Relaxed structures: Pt2Ag3

Films of Pt2Ag3 with (10-11) faces were cut to different thicknesses. Each has the bulk's composition, and bare surfaces. Indices refer to the conventional cell of the ordered crystal (R-3m). On the cubic axes of the simpler crystal in which Ag and Pt aren't told apart, (10-11) is of the type {733}. The in-plane lattice was held at the bulk's, and all atoms relaxed.

Pt2Ag3 (R-3m), relaxed in PBEsol:
{"group": "R-3m", "cell": {"a": 2.783, "c": 35.256}, "sites": [["Ag", "3a", 0, 0, 0], ["Ag", "6c", 0, 0, 0.2003], ["Pt", "6c", 0, 0, 0.3998]]}

The (10-11) surface of Pt2Ag3 (R-3m), 4.8 Å film, relaxed in r2SCAN:
10
Lattice="12.0073 0.0167 0 -0.3311 2.7835 0 0 0 17.3352" pbc="T T F"
Ag 4.993 0.594 6.706
Ag -0.013 1.41 7.185
Pt 2.503 0.298 7.636
Pt 9.55 2.547 7.652
Ag 6.82 2.223 8.083
Ag 4.188 1.909 9.252
Pt 8.836 1.051 9.699
Pt 1.459 1.585 9.683
Ag 11.021 2.722 10.15
Ag 6.347 0.755 10.63

The (10-11) surface of Pt2Ag3 (R-3m), 4.8 Å film, relaxed in PBEsol:
10
Lattice="11.8614 0.0096 0 -0.3286 2.7632 0 0 0 17.3352" pbc="T T F"
Ag 4.948 0.589 6.72
Ag -0.019 1.399 7.238
Pt 2.475 0.294 7.626
Pt 9.416 2.521 7.651
Ag 6.731 2.202 8.115
Ag 4.141 1.894 9.22
Pt 8.725 1.038 9.71
Pt 1.456 1.574 9.684
Ag 10.891 2.696 10.097
Ag 6.252 0.744 10.616

The (10-11) surface of Pt2Ag3 (R-3m), 7.2 Å film, relaxed in r2SCAN:
15
Lattice="12.0073 0.0167 0 -0.3311 2.7835 0 0 0 19.7442" pbc="T T F"
Ag 4.546 0.541 6.91
Pt 9.42 2.532 6.886
Ag -0.074 1.403 7.265
Ag 6.765 2.216 7.765
Pt 2.207 0.262 8.392
Pt 9.167 1.09 9.077
Ag 4.318 1.925 9.364
Ag 11.341 2.76 9.872
Ag 6.688 0.795 10.38
Pt 1.839 1.63 10.667
Pt 8.799 2.458 11.352
Ag 4.241 0.504 11.979
Ag 11.08 1.318 12.48
Ag 6.46 2.18 12.835
Pt 1.586 0.189 12.858

The (10-11) surface of Pt2Ag3 (R-3m), 7.2 Å film, relaxed in PBEsol:
15
Lattice="11.8614 0.0096 0 -0.3286 2.7632 0 0 0 19.7442" pbc="T T F"
Pt 9.287 2.506 6.869
Ag 4.501 0.535 6.955
Ag -0.105 1.389 7.322
Ag 6.681 2.196 7.803
Pt 2.171 0.258 8.404
Pt 9.058 1.077 9.064
Ag 4.257 1.907 9.376
Ag 11.202 2.733 9.872
Ag 6.614 0.787 10.368
Pt 1.813 1.617 10.681
Pt 8.7 2.436 11.34
Ag 4.19 0.498 11.942
Ag 10.976 1.305 12.423
Ag 6.37 2.159 12.79
Pt 1.584 0.188 12.875

The (10-11) surface of Pt2Ag3 (R-3m), 9.6 Å film, relaxed in r2SCAN:
20
Lattice="12.0073 0.0167 0 -0.3311 2.7835 0 0 0 22.1533" pbc="T T F"
Ag 4.573 0.544 6.884
Pt 9.479 2.539 6.901
Ag -0.015 1.41 7.243
Ag 6.809 2.221 7.708
Pt 2.226 0.265 8.436
Pt 9.185 1.092 9.091
Ag 4.332 1.927 9.315
Ag 11.368 2.763 9.797
Ag 6.728 0.8 10.344
Pt 1.818 1.628 10.767
Pt 8.855 2.465 11.386
Ag 4.277 0.509 11.809
Ag 11.313 1.345 12.356
Ag 6.341 2.166 12.839
Pt 1.82 0.216 13.063
Pt 8.778 1.044 13.717
Ag 3.864 1.871 14.445
Ag 10.688 2.683 14.91
Ag 6.431 0.765 15.269
Pt 1.194 1.553 15.252

The (10-11) surface of Pt2Ag3 (R-3m), 9.6 Å film, relaxed in PBEsol:
20
Lattice="11.8614 0.0096 0 -0.3286 2.7632 0 0 0 22.1533" pbc="T T F"
Ag 4.515 0.537 6.943
Pt 9.335 2.511 6.887
Ag -0.056 1.394 7.308
Ag 6.713 2.2 7.763
Pt 2.182 0.26 8.455
Pt 9.068 1.078 9.079
Ag 4.264 1.908 9.344
Ag 11.218 2.735 9.819
Ag 6.646 0.79 10.347
Pt 1.79 1.614 10.779
Pt 8.751 2.442 11.374
Ag 4.224 0.502 11.807
Ag 11.184 1.33 12.335
Ag 6.277 2.148 12.809
Pt 1.802 0.214 13.075
Pt 8.688 1.033 13.698
Ag 3.828 1.856 14.391
Ag 10.597 2.662 14.845
Ag 6.355 0.756 15.21
Pt 1.206 1.545 15.267
